Relaxed structures from a DFT study of Rh on Zr's site in ZrO2 (Pca21)

They can include metastable forms and reference structures, such as a clean host or a free molecule. Learned potentials proposed many of the starting structures, and made any amorphous part.

A periodic cell (O64RhZr31, net moment 1 μB), relaxed in DD-RSH-CAM:
96
Lattice="10.5722 0 0 5.2861 -10.1442 0 5.2861 0 -10.1948" pbc="T T T"
Zr 16.002 -8.939 -10.168
Zr 13.382 -6.234 -10.153
Zr 10.74 -3.885 -10.172
Zr 16.025 -3.882 -10.183
Zr 8.085 -1.213 -10.167
Zr 13.364 -1.194 -10.189
Zr 18.676 -6.324 -10.134
Rh 10.97 -8.869 -10.014
O 20.044 -9.926 -9.024
O 14.698 -9.993 -8.911
O 12.048 -5.211 -8.882
O 17.338 -5.222 -8.904
O 9.405 -4.892 -8.884
O 14.689 -4.904 -8.895
O 6.762 -0.076 -8.935
O 12.062 -0.132 -8.909
O 11.302 -7.902 -8.372
O 16.606 -7.897 -8.414
O 13.962 -7.288 -8.399
O 6.046 -2.808 -8.435
O 11.326 -2.826 -8.428
O 8.664 -2.207 -8.408
O 13.963 -2.188 -8.388
O 8.657 -7.25 -8.35
Zr 5.124 -1.15 -7.68
Zr 13.099 -8.93 -7.598
Zr 18.366 -8.933 -7.645
Zr 15.71 -6.256 -7.612
Zr 10.4 -6.215 -7.589
Zr 7.766 -3.869 -7.619
Zr 13.063 -3.852 -7.604
Zr 10.434 -1.189 -7.629
O 9.123 -9.983 -6.401
O 14.41 -9.99 -6.376
O 11.768 -0.153 -6.356
O 6.483 -0.148 -6.385
O 6.454 -5.215 -6.35
O 11.742 -5.198 -6.338
O 9.094 -4.923 -6.348
O 14.386 -4.917 -6.34
O 7.203 -7.919 -5.865
O 12.489 -7.908 -5.86
O 15.125 -7.31 -5.864
O 7.191 -2.849 -5.861
O 12.479 -2.83 -5.857
O 4.558 -2.216 -5.876
O 9.842 -2.232 -5.888
O 9.844 -7.29 -5.836
Zr 10.737 -8.956 -5.09
Zr 16.029 -8.96 -5.083
Zr 8.086 -6.277 -5.059
Zr 13.39 -6.264 -5.05
Zr 5.437 -3.865 -5.065
Zr 8.097 -1.2 -5.09
Zr 13.39 -1.187 -5.087
Zr 10.73 -3.855 -5.042
O 14.686 -10 -3.855
O 9.389 -9.995 -3.83
O 6.754 -5.232 -3.794
O 12.054 -5.228 -3.799
O 9.404 -4.944 -3.804
O 14.699 -4.941 -3.784
O 6.743 -0.17 -3.825
O 12.039 -0.171 -3.786
O 8.68 -2.275 -3.372
O 6.028 -7.916 -3.33
O 11.29 -7.918 -3.329
O 8.641 -7.308 -3.28
O 13.962 -7.313 -3.285
O 11.308 -2.858 -3.292
O 6.021 -2.846 -3.309
O 3.38 -2.253 -3.336
Zr 7.729 -8.957 -2.514
Zr 13.033 -8.972 -2.537
Zr 5.143 -6.309 -2.494
Zr 10.411 -6.278 -2.524
Zr 7.769 -3.881 -2.533
Zr 13.059 -3.895 -2.519
Zr 5.102 -1.2 -2.539
Zr 10.371 -1.178 -2.505
O 8.902 -0.059 -1.431
O 9.03 -10.032 -1.271
O 11.743 -5.228 -1.258
O 9.102 -4.923 -1.253
O 6.355 -0.134 -1.258
O 6.467 -5.242 -1.24
O 3.822 -5.017 -1.236
O 1.052 -0.049 -1.225
O 12.481 -7.925 -0.762
O 9.819 -7.304 -0.762
O 1.905 -2.832 -0.782
O 7.18 -2.846 -0.781
O 4.524 -2.268 -0.779
O 9.83 -2.267 -0.767
O 7.196 -7.918 -0.699
O 4.631 -7.459 -0.681

A periodic cell (O64RhZr31, charge -1), relaxed in DD-RSH-CAM:
96
Lattice="10.5722 0 0 5.2861 -10.1442 0 5.2861 0 -10.1948" pbc="T T T"
Zr 16.005 -8.941 -10.176
Zr 18.718 -6.332 -10.158
Zr 13.377 -6.241 -10.167
Zr 10.733 -3.877 -10.184
Zr 16.034 -3.895 -10.187
Zr 13.379 -1.193 -10.193
Rh 11.006 -8.882 -9.955
O 20.029 -9.953 -8.995
O 14.686 -9.987 -8.925
O 12.041 -5.216 -8.892
O 17.332 -5.227 -8.908
O 9.401 -4.889 -8.892
O 14.684 -4.904 -8.899
O 6.77 -0.102 -8.915
O 12.054 -0.141 -8.924
O 16.593 -7.915 -8.403
O 13.95 -7.279 -8.395
O 6.033 -2.82 -8.429
O 11.318 -2.832 -8.424
O 8.653 -2.208 -8.415
O 13.958 -2.199 -8.382
O 8.644 -7.247 -8.345
O 11.276 -7.9 -8.242
Zr 18.369 -8.943 -7.662
Zr 5.126 -1.152 -7.677
Zr 13.075 -8.916 -7.598
Zr 15.714 -6.257 -7.625
Zr 10.394 -6.219 -7.588
Zr 7.761 -3.873 -7.632
Zr 13.058 -3.862 -7.611
Zr 10.415 -1.185 -7.649
O 9.122 -9.98 -6.396
O 14.408 -9.989 -6.383
O 6.451 -5.219 -6.354
O 6.48 -0.152 -6.373
O 11.767 -0.158 -6.382
O 11.744 -5.201 -6.341
O 9.086 -4.914 -6.343
O 14.39 -4.913 -6.347
O 7.213 -7.927 -5.864
O 15.132 -7.301 -5.866
O 7.191 -2.848 -5.866
O 12.481 -2.837 -5.854
O 4.559 -2.216 -5.865
O 9.845 -2.228 -5.895
O 12.508 -7.925 -5.809
O 9.848 -7.275 -5.798
Zr 10.736 -8.952 -5.088
Zr 16.033 -8.962 -5.101
Zr 8.081 -6.278 -5.055
Zr 5.44 -3.873 -5.063
Zr 8.096 -1.199 -5.094
Zr 13.391 -1.186 -5.096
Zr 13.399 -6.259 -5.05
Zr 10.725 -3.856 -5.047
O 14.688 -9.994 -3.864
O 9.387 -9.995 -3.832
O 6.769 -5.212 -3.807
O 12.048 -5.23 -3.808
O 9.408 -4.942 -3.804
O 14.693 -4.94 -3.787
O 6.743 -0.173 -3.823
O 12.035 -0.16 -3.832
O 8.671 -2.278 -3.384
O 6.018 -7.919 -3.331
O 11.28 -7.932 -3.307
O 8.631 -7.299 -3.261
O 13.944 -7.309 -3.286
O 11.304 -2.855 -3.298
O 6.013 -2.845 -3.306
O 3.37 -2.238 -3.327
Zr 7.71 -8.969 -2.509
Zr 13.036 -8.978 -2.533
Zr 5.119 -6.336 -2.453
Zr 10.409 -6.279 -2.525
Zr 7.771 -3.877 -2.537
Zr 13.057 -3.893 -2.526
Zr 5.108 -1.192 -2.542
Zr 10.386 -1.167 -2.505
O 8.905 -0.066 -1.441
O 9.057 -10.009 -1.278
O 11.753 -5.235 -1.272
O 9.106 -4.921 -1.26
O 1.121 -0.139 -1.285
O 6.363 -0.135 -1.265
O 6.475 -5.233 -1.248
O 3.825 -4.952 -1.243
O 12.487 -7.94 -0.753
O 1.914 -2.851 -0.77
O 7.183 -2.846 -0.776
O 9.838 -2.274 -0.762
O 4.532 -2.242 -0.774
O 7.226 -7.931 -0.687
O 4.6 -7.347 -0.704
O 9.841 -7.285 -0.744
Zr 2.783 -1.192 -0.001

A periodic cell (O64RhZr31, charge -2, net moment 1 μB), relaxed in DD-RSH-CAM:
96
Lattice="10.5722 0 0 5.2861 -10.1442 0 5.2861 0 -10.1948" pbc="T T T"
Zr 13.353 -6.268 -10.19
Zr 18.697 -6.299 -10.173
Zr 10.716 -3.878 -10.188
Zr 16.03 -3.894 -10.179
Rh 10.883 -8.78 -9.953
O 19.91 -9.934 -8.965
O 14.658 -9.992 -8.943
O 12.015 -5.245 -8.895
O 17.3 -5.234 -8.899
O 9.368 -4.875 -8.911
O 14.661 -4.906 -8.902
O 12 -0.165 -8.948
O 6.72 -0.124 -8.932
O 16.576 -7.928 -8.402
O 13.926 -7.293 -8.408
O 11.302 -2.855 -8.418
O 6.01 -2.831 -8.408
O 8.642 -2.206 -8.395
O 13.943 -2.204 -8.398
O 8.632 -7.238 -8.336
O 11.302 -7.918 -7.892
Zr 18.352 -8.962 -7.69
Zr 10.398 -1.19 -7.669
Zr 5.117 -1.125 -7.708
Zr 13.042 -8.943 -7.613
Zr 15.695 -6.258 -7.635
Zr 10.376 -6.225 -7.567
Zr 7.753 -3.868 -7.641
Zr 13.054 -3.874 -7.629
O 9.141 -9.961 -6.398
O 14.426 -9.993 -6.396
O 6.444 -5.222 -6.359
O 14.39 -4.909 -6.356
O 6.495 -0.194 -6.37
O 11.778 -0.16 -6.424
O 11.756 -5.213 -6.331
O 9.089 -4.905 -6.346
O 7.222 -7.928 -5.867
O 15.147 -7.286 -5.866
O 12.493 -2.843 -5.858
O 4.568 -2.209 -5.874
O 9.86 -2.224 -5.881
O 7.208 -2.864 -5.849
O 12.589 -7.998 -5.665
O 9.857 -7.229 -5.716
Zr 16.041 -8.971 -5.127
Zr 10.767 -8.934 -5.112
Zr 8.078 -6.278 -5.052
Zr 5.443 -3.866 -5.077
Zr 10.737 -3.861 -5.051
Zr 8.104 -1.195 -5.104
Zr 13.404 -1.182 -5.116
Zr 13.406 -6.261 -5.04
O 14.693 -9.989 -3.871
O 12.036 -0.131 -3.903
O 9.398 -9.991 -3.849
O 6.772 -5.206 -3.807
O 12.052 -5.228 -3.797
O 9.412 -4.925 -3.803
O 14.702 -4.939 -3.8
O 6.748 -0.18 -3.821
O 8.673 -2.267 -3.374
O 11.269 -7.951 -3.267
O 6.011 -7.927 -3.339
O 8.626 -7.287 -3.252
O 13.945 -7.287 -3.257
O 11.304 -2.855 -3.291
O 6.013 -2.843 -3.308
O 3.37 -2.23 -3.332
Zr 5.12 -1.177 -2.558
Zr 7.72 -8.989 -2.528
Zr 13.05 -8.975 -2.545
Zr 5.122 -6.328 -2.462
Zr 10.398 -6.285 -2.529
Zr 7.776 -3.873 -2.538
Zr 13.058 -3.878 -2.515
Zr 10.41 -1.162 -2.508
O 1.358 -0.369 -1.407
O 8.969 -0.027 -1.424
O 9.142 -9.948 -1.281
O 11.748 -5.254 -1.266
O 6.463 -5.216 -1.255
O 3.826 -4.915 -1.261
O 9.098 -4.92 -1.262
O 6.418 -0.154 -1.282
O 7.194 -7.913 -0.774
O 7.186 -2.843 -0.772
O 9.852 -2.255 -0.756
O 4.539 -2.22 -0.779
O 12.491 -7.953 -0.736
O 4.542 -7.262 -0.712
O 9.842 -7.271 -0.73
O 1.942 -2.924 -0.711
Zr 10.717 -8.955 -0.009
Zr 2.776 -1.165 -0.036
Zr 8.09 -1.176 -0.009

A periodic cell (O64RhZr31, charge -3), relaxed in DD-RSH-CAM:
96
Lattice="10.5722 0 0 5.2861 -10.1442 0 5.2861 0 -10.1948" pbc="T T T"
Zr 13.357 -6.259 -10.184
Zr 18.687 -6.267 -10.175
Zr 10.707 -3.879 -10.182
Zr 16.023 -3.868 -10.151
Zr 8.069 -1.165 -10.153
Zr 13.394 -1.183 -10.143
O 14.669 -10.011 -8.941
O 12.015 -5.255 -8.906
O 17.298 -5.249 -8.888
O 9.366 -4.905 -8.908
O 14.665 -4.945 -8.911
O 11.963 -0.2 -8.942
O 19.815 -10.081 -8.848
O 6.807 -0.293 -8.77
O 13.928 -7.325 -8.45
O 16.577 -7.947 -8.434
O 8.638 -7.279 -8.387
O 5.995 -2.874 -8.382
O 11.297 -2.875 -8.392
O 8.683 -2.272 -8.377
O 13.959 -2.311 -8.425
O 11.312 -7.929 -7.946
Zr 18.375 -9.002 -7.714
Zr 15.691 -6.289 -7.653
Zr 10.387 -1.207 -7.656
Zr 5.133 -1.121 -7.682
Zr 12.981 -8.962 -7.633
Zr 10.358 -6.293 -7.577
Zr 7.753 -3.901 -7.615
Zr 13.038 -3.903 -7.626
O 14.404 -10.013 -6.399
O 14.375 -4.923 -6.366
O 11.78 -0.184 -6.404
O 9.132 -9.962 -6.344
O 6.411 -5.23 -6.347
O 11.732 -5.238 -6.328
O 9.053 -4.933 -6.322
O 6.463 -0.173 -6.3
O 17.796 -7.928 -5.976
O 15.108 -7.309 -5.923
O 7.199 -2.84 -5.851
O 4.548 -2.213 -5.85
O 12.493 -2.852 -5.845
O 9.848 -2.23 -5.847
O 12.562 -7.985 -5.656
O 9.829 -7.249 -5.73
Zr 16.056 -8.943 -5.158
Zr 10.747 -8.928 -5.081
Zr 13.394 -6.26 -5.058
Zr 5.452 -3.858 -5.069
Zr 10.726 -3.877 -5.054
Zr 8.088 -1.17 -5.096
Zr 13.401 -1.185 -5.094
Zr 8.021 -6.333 -5.015
O 14.688 -9.947 -3.865
O 12.011 -0.099 -3.859
O 9.399 -9.995 -3.819
O 12.06 -5.217 -3.787
O 6.816 -5.107 -3.818
O 9.426 -4.905 -3.779
O 14.716 -4.931 -3.812
O 6.759 -0.153 -3.791
O 6.172 -7.69 -3.638
O 8.691 -7.295 -3.272
O 13.975 -7.282 -3.294
O 6.01 -2.804 -3.297
O 11.305 -2.824 -3.296
O 3.361 -2.213 -3.304
O 8.669 -2.204 -3.331
O 11.296 -7.928 -3.25
Zr 7.718 -8.949 -2.521
Zr 13.06 -8.941 -2.545
Zr 5.14 -6.32 -2.499
Zr 10.411 -6.26 -2.518
Zr 13.052 -3.855 -2.5
Zr 7.784 -3.833 -2.512
Zr 5.123 -1.162 -2.524
Zr 10.409 -1.129 -2.523
O 14.316 -10.057 -1.321
O 9.135 -9.929 -1.269
O 6.461 -5.191 -1.272
O 9.098 -4.908 -1.252
O 3.827 -4.847 -1.264
O 1.353 -0.389 -1.302
O 6.455 -0.145 -1.274
O 11.748 -5.234 -1.248
Rh 5.461 -8.899 -0.954
O 7.191 -7.845 -0.867
O 4.507 -7.156 -0.776
O 9.842 -2.241 -0.772
O 12.495 -7.933 -0.747
O 9.845 -7.268 -0.739
O 1.936 -2.914 -0.689
O 7.182 -2.841 -0.742
O 4.555 -2.198 -0.749
Zr 10.716 -8.957 -0.009
